Relaxed structures: La2AgSi

In La2AgSi, every Ag atom was replaced by Cu, Zn or Cd. Each began in the structure of La2AgSi, and the atoms and the lattice relaxed within its symmetry.

La2AgSi (Fm-3m), relaxed in optB88-vdW (VASP):
{"group": "Fm-3m", "cell": {"a": 7.518}, "sites": [["Ag", "4a", 0, 0, 0], ["La", "8c", 0.25, 0.25, 0.25], ["Si", "4b", 0, 0, 0.5]]}

La2AgSi (Fm-3m), relaxed in MS0 (VASP):
{"group": "Fm-3m", "cell": {"a": 7.501}, "sites": [["Ag", "4a", 0, 0, 0], ["La", "8c", 0.25, 0.25, 0.25], ["Si", "4b", 0, 0, 0.5]]}

La2AgSi (Fm-3m), relaxed in r2SCAN+D3(BJ) (VASP):
{"group": "Fm-3m", "cell": {"a": 7.473}, "sites": [["Ag", "4a", 0, 0, 0], ["La", "8c", 0.25, 0.25, 0.25], ["Si", "4b", 0, 0, 0.5]]}

La2AgSi (Fm-3m), relaxed in BLYP (SIESTA):
{"group": "Fm-3m", "cell": {"a": 7.695}, "sites": [["Ag", "4a", 0, 0, 0], ["La", "8c", 0.25, 0.25, 0.25], ["Si", "4b", 0, 0, 0.5]]}

La2CuSi (Fm-3m), unstable to distortion according to a learned potential, relaxed in PBEsol (our DFT code):
{"group": "Fm-3m", "cell": {"a": 7.252}, "sites": [["Cu", "4a", 0, 0, 0], ["La", "8c", 0.25, 0.25, 0.25], ["Si", "4b", 0, 0, 0.5]]}

La2CuSi (Fm-3m), unstable to distortion according to a learned potential, relaxed in optB88-vdW (VASP):
{"group": "Fm-3m", "cell": {"a": 7.37}, "sites": [["Cu", "4a", 0, 0, 0], ["La", "8c", 0.25, 0.25, 0.25], ["Si", "4b", 0, 0, 0.5]]}

La2CuSi (Fm-3m), unstable to distortion according to a learned potential, relaxed in MS0 (VASP):
{"group": "Fm-3m", "cell": {"a": 7.337}, "sites": [["Cu", "4a", 0, 0, 0], ["La", "8c", 0.25, 0.25, 0.25], ["Si", "4b", 0, 0, 0.5]]}

La2CuSi (Fm-3m), unstable to distortion according to a learned potential, relaxed in r2SCAN+D3(BJ) (VASP):
{"group": "Fm-3m", "cell": {"a": 7.319}, "sites": [["Cu", "4a", 0, 0, 0], ["La", "8c", 0.25, 0.25, 0.25], ["Si", "4b", 0, 0, 0.5]]}

La2CuSi (Fm-3m), unstable to distortion according to a learned potential, relaxed in BLYP (SIESTA):
{"group": "Fm-3m", "cell": {"a": 7.527}, "sites": [["Cu", "4a", 0, 0, 0], ["La", "8c", 0.25, 0.25, 0.25], ["Si", "4b", 0, 0, 0.5]]}

La2ZnSi (Fm-3m), relaxed in PBEsol (our DFT code):
{"group": "Fm-3m", "cell": {"a": 7.321}, "sites": [["La", "8c", 0.25, 0.25, 0.25], ["Si", "4b", 0, 0, 0.5], ["Zn", "4a", 0, 0, 0]]}

La2ZnSi (Fm-3m), relaxed in optB88-vdW (VASP):
{"group": "Fm-3m", "cell": {"a": 7.439}, "sites": [["La", "8c", 0.25, 0.25, 0.25], ["Si", "4b", 0, 0, 0.5], ["Zn", "4a", 0, 0, 0]]}

La2ZnSi (Fm-3m), relaxed in MS0 (VASP):
{"group": "Fm-3m", "cell": {"a": 7.407}, "sites": [["La", "8c", 0.25, 0.25, 0.25], ["Si", "4b", 0, 0, 0.5], ["Zn", "4a", 0, 0, 0]]}

La2ZnSi (Fm-3m), relaxed in r2SCAN+D3(BJ) (VASP):
{"group": "Fm-3m", "cell": {"a": 7.389}, "sites": [["La", "8c", 0.25, 0.25, 0.25], ["Si", "4b", 0, 0, 0.5], ["Zn", "4a", 0, 0, 0]]}

La2ZnSi (Fm-3m), relaxed in BLYP (SIESTA):
{"group": "Fm-3m", "cell": {"a": 7.621}, "sites": [["La", "8c", 0.25, 0.25, 0.25], ["Si", "4b", 0, 0, 0.5], ["Zn", "4a", 0, 0, 0]]}

La2CdSi (Fm-3m), relaxed in PBEsol (our DFT code):
{"group": "Fm-3m", "cell": {"a": 7.488}, "sites": [["Cd", "4a", 0, 0, 0], ["La", "8c", 0.25, 0.25, 0.25], ["Si", "4b", 0, 0, 0.5]]}

La2CdSi (Fm-3m), relaxed in optB88-vdW (VASP):
{"group": "Fm-3m", "cell": {"a": 7.602}, "sites": [["Cd", "4a", 0, 0, 0], ["La", "8c", 0.25, 0.25, 0.25], ["Si", "4b", 0, 0, 0.5]]}

La2CdSi (Fm-3m), relaxed in MS0 (VASP):
{"group": "Fm-3m", "cell": {"a": 7.582}, "sites": [["Cd", "4a", 0, 0, 0], ["La", "8c", 0.25, 0.25, 0.25], ["Si", "4b", 0, 0, 0.5]]}

La2CdSi (Fm-3m), relaxed in r2SCAN+D3(BJ) (VASP):
{"group": "Fm-3m", "cell": {"a": 7.554}, "sites": [["Cd", "4a", 0, 0, 0], ["La", "8c", 0.25, 0.25, 0.25], ["Si", "4b", 0, 0, 0.5]]}

La2CdSi (Fm-3m), relaxed in BLYP (SIESTA):
{"group": "Fm-3m", "cell": {"a": 7.792}, "sites": [["Cd", "4a", 0, 0, 0], ["La", "8c", 0.25, 0.25, 0.25], ["Si", "4b", 0, 0, 0.5]]}

La2ZnSi (Fm-3m), held on the lattice of La2AgSi, relaxed in r2SCAN (our DFT code):
{"group": "Fm-3m", "cell": {"a": 7.529}, "sites": [["La", "8c", 0.25, 0.25, 0.25], ["Si", "4b", 0, 0, 0.5], ["Zn", "4a", 0, 0, 0]]}

La2ZnSi (Fm-3m), held on the lattice of La2AgSi, relaxed in PBEsol (our DFT code):
{"group": "Fm-3m", "cell": {"a": 7.407}, "sites": [["La", "8c", 0.25, 0.25, 0.25], ["Si", "4b", 0, 0, 0.5], ["Zn", "4a", 0, 0, 0]]}

La2ZnSi (Fm-3m), held on the lattice of La2AgSi, relaxed in optB88-vdW (VASP):
{"group": "Fm-3m", "cell": {"a": 7.518}, "sites": [["La", "8c", 0.25, 0.25, 0.25], ["Si", "4b", 0, 0, 0.5], ["Zn", "4a", 0, 0, 0]]}

La2ZnSi (Fm-3m), held on the lattice of La2AgSi, relaxed in MS0 (VASP):
{"group": "Fm-3m", "cell": {"a": 7.501}, "sites": [["La", "8c", 0.25, 0.25, 0.25], ["Si", "4b", 0, 0, 0.5], ["Zn", "4a", 0, 0, 0]]}

La2ZnSi (Fm-3m), held on the lattice of La2AgSi, relaxed in r2SCAN+D3(BJ) (VASP):
{"group": "Fm-3m", "cell": {"a": 7.473}, "sites": [["La", "8c", 0.25, 0.25, 0.25], ["Si", "4b", 0, 0, 0.5], ["Zn", "4a", 0, 0, 0]]}

La2ZnSi (Fm-3m), held on the lattice of La2AgSi, relaxed in BLYP (SIESTA):
{"group": "Fm-3m", "cell": {"a": 7.695}, "sites": [["La", "8c", 0.25, 0.25, 0.25], ["Si", "4b", 0, 0, 0.5], ["Zn", "4a", 0, 0, 0]]}
